Tetragonal MnSn4Te5 from first principles

The starting structure is a calculated one from the Alexandria database (agm006089709).

The geometry is from r2SCAN (VASP, 500 eV cutoff) under symmetry constraints. Values from PBEsol (VASP) and the machine-learned potential MACE-MPA-0 follow a separate relaxation.

Computing times, on virtual CPUs of a shared Intel Xeon server
Method | k-points | One run
r2SCAN (VASP) | 5×5×5 | not given
r2SCAN (GPAW) | 5×5×5 | 9.8 min on 8 CPUs
PBEsol (VASP) | 5×5×5 | not given
revTPSS (VASP) | 5×5×5 | not given
r2SCAN0 (VASP) | 3×3×3 | not given
HSE06 (VASP) | 3×3×3 | not given
MACE-MPA-0 | n/a | under 1 s on 1 CPU
PBEsol+DMFT (w2dynamics) | 6×6×6 | not given
One run is the wall time to compute the 10-atom cell from scratch, at fixed geometry with those k-points, plus any analysis of its bands, orbitals and charges, which differs between methods. DMFT's k-points and times are for primitive cells, which can have fewer atoms, and one run covers its bands and all the iterations of its loop.

The formation energy's elemental references include antiferromagnetic fcc Mn. The spins were started parallel, and another order may lie lower.

{"space_group": "I4 (No. 79)", "abc_angstrom": [9.903, 9.903, 6.345], "angles": [90, 90, 90], "sites": [["Mn", "2a", 0, 0, 0.0114], ["Sn", "8c", 0.3997, 0.2021, 0.0304], ["Te", "2a", 0, 0, 0.5544], ["Te", "8c", 0.0947, 0.2823, 0.0466]]}

Mn has 6 Te at 2.90 to 3.45 Å; Sn has 6 Te at 3.07 to 3.33 Å.

Property | Method and value
Formation energy (eV/atom) | r2SCAN gives −0.300, PBEsol gives −0.203, MACE-MPA-0 gives −0.263
Spin moment per atom (μB) | r2SCAN gives 0.50, PBEsol gives 0.50
Volume per atom (Å³) | r2SCAN gives 31.11, PBEsol gives 29.56, MACE-MPA-0 gives 31.15
Bulk modulus (GPa) | MACE-MPA-0 gives 35

It has no band gap in r2SCAN. OFR2 in the program VASP has no result, as it failed a test of convergence. Dynamical mean-field theory (PBEsol+DMFT in w2dynamics; U = 6 eV and J = 0.76 eV on Mn d; a static U of 2 eV on Te p) describes the paramagnet at 600 K. Such results depend on U and J, and a gap is typically 0.6 eV off. The paramagnet is an insulator, whose states are 5% Mn d just below the gap and 0% just above. It has a gap of about 0.7 eV and unscreened d moments of up to 4.8 μB.

At 0 K, MACE-MPA-0 finds a vibration that is very soft or unstable.